Relaxed structures: Co2AgCu

Films of Co2AgCu with (11-20) faces were cut to different thicknesses. Each has the bulk's composition, and bare surfaces. The in-plane lattice was held at the bulk's, and all atoms relaxed.

Co2AgCu (R3m), spin-polarized, relaxed in r2SCAN:
{"group": "R3m", "cell": {"a": 2.616, "c": 25.685}, "sites": [["Ag", "3a", 0, 0, 0.4998], ["Co", "3a", 0, 0, 0.0023], ["Co", "3a", 0, 0, 0.7418], ["Cu", "3a", 0, 0, 0.2561]]}

The (11-20) surface of Co2AgCu (R3m), 3.9 Å film, spin-polarized, relaxed in r2SCAN:
12
Lattice="8.6935 0.0103 0 -0.7926 4.4617 0 0 0 15.5997" pbc="T T F"
Ag 4.402 0.016 6.299
Cu 1.796 1.13 6.6
Co 8.257 2.279 6.717
Co 6.096 3.287 6.708
Co 6.495 1.107 7.8
Ag 3.883 2.211 7.8
Cu 1.527 3.432 7.8
Co 7.838 4.444 7.8
Co 8.257 2.279 8.883
Co 6.096 3.287 8.892
Cu 1.796 1.13 9
Ag 4.402 0.016 9.301

The (11-20) surface of Co2AgCu (R3m), 3.9 Å film, spin-polarized, relaxed in PBEsol:
12
Lattice="8.5766 0.0001 0 -0.7872 4.4312 0 0 0 15.5997" pbc="T T F"
Ag 4.345 0.018 6.322
Cu 1.776 1.108 6.603
Co 8.136 2.254 6.716
Co 6.008 3.259 6.708
Co 6.391 1.112 7.8
Ag 3.84 2.199 7.8
Cu 1.501 3.392 7.8
Co 7.734 4.391 7.8
Co 8.136 2.254 8.883
Co 6.008 3.259 8.892
Cu 1.776 1.108 8.997
Ag 4.345 0.018 9.277

The (11-20) surface of Co2AgCu (R3m), 5.2 Å film, spin-polarized, relaxed in r2SCAN:
16
Lattice="8.6935 0.0103 0 -0.7926 4.4617 0 0 0 16.8989" pbc="T T F"
Ag 4.381 0.025 6.237
Cu 1.806 1.137 6.679
Co 8.239 2.209 6.821
Co 6.138 3.322 6.794
Ag 3.92 2.236 7.673
Cu 1.493 3.416 7.717
Co 6.454 1.093 7.76
Co 7.865 4.46 7.786
Co 8.261 2.229 9.112
Co 6.058 3.324 9.139
Ag 4.317 0.005 9.226
Cu 1.889 1.185 9.182
Co 6.535 1.091 10.105
Co 7.842 4.44 10.078
Cu 1.41 3.368 10.219
Ag 3.985 2.256 10.662

The (11-20) surface of Co2AgCu (R3m), 5.2 Å film, spin-polarized, relaxed in PBEsol:
16
Lattice="8.5766 0.0001 0 -0.7872 4.4312 0 0 0 16.8989" pbc="T T F"
Ag 3.561 4.421 6.262
Cu 1.768 1.136 6.668
Co 8.114 2.242 6.824
Co 6.035 3.28 6.816
Ag 3.874 2.181 7.687
Cu 1.476 3.399 7.727
Co 8.534 0.007 7.793
Co 6.371 1.059 7.764
Co 8.14 2.222 9.106
Co 5.978 3.275 9.135
Cu 1.87 1.184 9.171
Ag 3.481 4.397 9.212
Co 8.508 0.027 10.074
Co 6.429 1.065 10.083
Cu 1.374 3.351 10.231
Ag 3.954 2.205 10.637

The (11-20) surface of Co2AgCu (R3m), 6.5 Å film, spin-polarized, relaxed in r2SCAN:
20
Lattice="8.6935 0.0103 0 -0.7926 4.4617 0 0 0 18.1981" pbc="T T F"
Ag 4.374 0.012 6.168
Cu 1.779 1.084 6.656
Co 8.25 2.239 6.824
Co 6.114 3.366 6.79
Ag 3.914 2.215 7.604
Co 6.5 1.125 7.842
Cu 1.497 3.394 7.788
Co 7.847 4.456 7.875
Cu 1.87 1.164 9.099
Co 8.276 2.266 9.099
Co 6.075 3.307 9.099
Ag 3.573 4.454 9.099
Co 7.847 4.456 10.323
Co 6.5 1.125 10.356
Cu 1.497 3.394 10.41
Ag 3.914 2.215 10.594
Co 8.25 2.239 11.374
Co 6.114 3.366 11.408
Cu 1.779 1.084 11.542
Ag 4.374 0.012 12.03

The (11-20) surface of Co2AgCu (R3m), 6.5 Å film, spin-polarized, relaxed in PBEsol:
20
Lattice="8.5766 0.0001 0 -0.7872 4.4312 0 0 0 18.1981" pbc="T T F"
Ag 4.387 0.022 6.207
Cu 1.745 1.072 6.653
Co 8.125 2.243 6.816
Co 6.041 3.3 6.794
Ag 3.854 2.197 7.624
Co 6.401 1.109 7.837
Cu 1.469 3.367 7.795
Co 7.724 4.414 7.873
Cu 1.832 1.15 9.099
Co 8.133 2.222 9.099
Co 5.969 3.287 9.099
Ag 3.515 4.423 9.099
Co 7.724 4.414 10.325
Co 6.401 1.109 10.361
Cu 1.469 3.367 10.403
Ag 3.854 2.197 10.574
Co 8.125 2.242 11.382
Co 6.041 3.3 11.404
Cu 1.745 1.072 11.545
Ag 4.387 0.022 11.991

The (11-20) surface of Co2AgCu (R3m), 7.8 Å film, spin-polarized, relaxed in r2SCAN:
24
Lattice="8.6935 0.0103 0 -0.7926 4.4617 0 0 0 19.4973" pbc="T T F"
Ag 3.534 4.426 6.102
Cu 1.756 1.084 6.657
Co 8.243 2.235 6.899
Co 6.088 3.418 6.858
Ag 3.914 2.18 7.53
Co 6.462 1.157 7.82
Cu 1.493 3.394 7.774
Co 7.86 4.466 7.906
Ag 3.592 4.418 9.025
Cu 1.889 1.173 9.136
Co 8.288 2.263 9.174
Co 6.138 3.326 9.2
Co 8.684 0.032 10.323
Co 6.535 1.096 10.297
Cu 1.492 3.404 10.362
Ag 3.989 2.187 10.472
Co 8.256 2.235 11.591
Cu 1.889 1.163 11.723
Co 6.066 3.388 11.677
Ag 3.518 4.411 11.968
Co 6.484 1.187 12.639
Co 7.847 4.466 12.598
Cu 1.36 3.315 12.84
Ag 3.931 2.195 13.395

The (11-20) surface of Co2AgCu (R3m), 7.8 Å film, spin-polarized, relaxed in PBEsol:
24
Lattice="8.5766 0.0001 0 -0.7872 4.4312 0 0 0 19.4973" pbc="T T F"
Ag 4.4 0.011 6.174
Cu 1.736 1.066 6.677
Co 8.13 2.243 6.87
Co 6.034 3.321 6.85
Ag 3.852 2.183 7.575
Co 6.395 1.122 7.837
Cu 1.467 3.36 7.797
Co 7.738 4.415 7.895
Ag 3.517 4.41 9.037
Cu 1.825 1.151 9.14
Co 8.111 2.215 9.154
Co 6.004 3.306 9.16
Co 6.397 1.091 10.337
Co 7.718 4.43 10.343
Cu 1.431 3.366 10.358
Ag 3.91 2.194 10.46
Co 8.131 2.199 11.602
Cu 1.861 1.145 11.7
Co 6.001 3.337 11.66
Ag 3.458 4.399 11.922
Co 8.523 0.027 12.628
Co 6.428 1.105 12.647
Cu 1.342 3.282 12.82
Ag 4.007 2.227 13.324
